Relaxed structures: Zn5S3Se2

Films of Zn5S3Se2 with (11-20) faces were cut to different thicknesses. Each has the bulk's composition, and bare surfaces. Indices refer to the conventional cell of the ordered crystal (R3m). The in-plane lattice was held at the bulk's, and all atoms relaxed.

The (11-20) surface of Zn5S3Se2 (R3m), 3.9 Å film, relaxed in PBEsol (VASP):
20
Lattice="15.9847 0 0 -0.9346 6.6289 0 0 0 14.9327" pbc="T T F"
Se 1.823 3.515 6.191
Se 14.292 5.304 6.237
S 5.236 1.84 6.423
S 11.462 2.705 6.409
S 8.627 0.221 6.46
Zn 9.391 2.224 7.146
Zn -0.38 3.507 7.094
Zn 6.51 0.168 7.223
Zn 3.113 1.784 7.195
Zn 12.193 4.696 7.173
Zn 6.043 3.482 7.71
Zn 2.646 5.099 7.738
Zn 0.087 0.193 7.838
Zn 12.66 1.381 7.76
Zn 8.924 5.538 7.786
S 8.16 3.536 8.472
S 4.769 5.155 8.51
S 10.995 6.019 8.523
Se 2.29 0.201 8.742
Se 14.76 1.989 8.696

The (11-20) surface of Zn5S3Se2 (R3m), 5.8 Å film, relaxed in PBEsol (VASP):
30
Lattice="15.9847 0 0 -0.9346 6.6289 0 0 0 16.8655" pbc="T T F"
Se 1.957 3.785 6.25
Se 14.287 5.484 6.277
S 5.364 1.961 6.425
S 11.528 2.6 6.418
S 8.722 0.023 6.458
Zn -0.331 3.619 6.822
Zn 6.534 0.124 6.948
Zn 3.162 1.849 6.869
Zn 9.4 2.118 6.924
Zn 12.148 4.695 6.93
Se 2.265 0.27 8.433
Zn 12.324 1.738 8.433
Se 14.777 2.061 8.433
Zn 5.913 3.019 8.433
S 8.234 3.41 8.433
Zn 2.537 4.765 8.433
S 4.853 5.15 8.433
Zn 8.626 5.735 8.433
S 10.984 6.015 8.433
Zn 14.861 6.47 8.433
Zn 6.534 0.124 9.918
Zn 9.4 2.118 9.942
Zn 12.148 4.695 9.936
Zn 3.162 1.849 9.997
Zn -0.331 3.619 10.043
S 8.722 0.023 10.407
S 5.364 1.961 10.44
S 11.528 2.6 10.447
Se 1.957 3.785 10.615
Se 14.287 5.484 10.589

The (11-20) surface of Zn5S3Se2 (R3m), 7.7 Å film, relaxed in PBEsol (VASP):
40
Lattice="15.9847 0 0 -0.9346 6.6289 0 0 0 18.7982" pbc="T T F"
Se 1.957 3.735 6.157
Se 14.291 5.45 6.218
S 5.378 1.945 6.42
S 11.513 2.652 6.417
S 8.721 0.076 6.479
Zn 3.191 1.871 6.94
Zn -0.306 3.63 6.857
Zn 9.421 2.143 7.032
Zn 12.188 4.705 7.036
Zn 6.557 0.154 7.077
Zn 2.563 4.797 8.248
Zn 12.365 1.715 8.33
Zn 5.934 3.069 8.342
Zn 8.685 5.727 8.347
Zn 14.956 6.538 8.261
Se 14.796 2.071 8.445
Se 2.324 0.289 8.485
S 8.245 3.429 8.494
S 4.86 5.164 8.494
S 11.012 6.024 8.491
S 8.713 0.115 10.304
S 5.327 1.849 10.304
S 11.479 2.71 10.307
Se 1.856 3.604 10.313
Se 14.329 5.386 10.354
Zn 9.153 2.413 10.452
Zn 15.424 3.223 10.537
Zn 11.898 5.029 10.469
Zn 5.467 6.384 10.456
Zn 3.03 1.483 10.551
Zn 6.09 3.468 11.721
Zn 12.655 1.39 11.762
Zn 8.953 5.457 11.766
Zn 0.161 0.316 11.941
Zn 2.723 5.185 11.858
S 8.253 3.391 12.319
S 4.911 5.26 12.379
S 11.046 5.966 12.382
Se 2.424 0.42 12.642
Se 14.759 2.136 12.58
